Relaxed structures: FeNiTlS2

In FeNiTlS2, a fraction x of the S atoms was replaced by Te. Every composition used one cell of 10 atoms with 4 of these sites, and the atoms and the lattice relaxed.

FeNiTlTe2 (F222), spin-polarized, relaxed in PBEsol (VASP):
{"group": "F222", "cell": {"a": 5.33, "b": 5.333, "c": 15.7}, "sites": [["Fe", "4d", 0.25, 0.25, 0.75], ["Ni", "4c", 0.25, 0.25, 0.25], ["Te", "8g", 0, 0, 0.3571], ["Tl", "4a", 0, 0, 0]]}
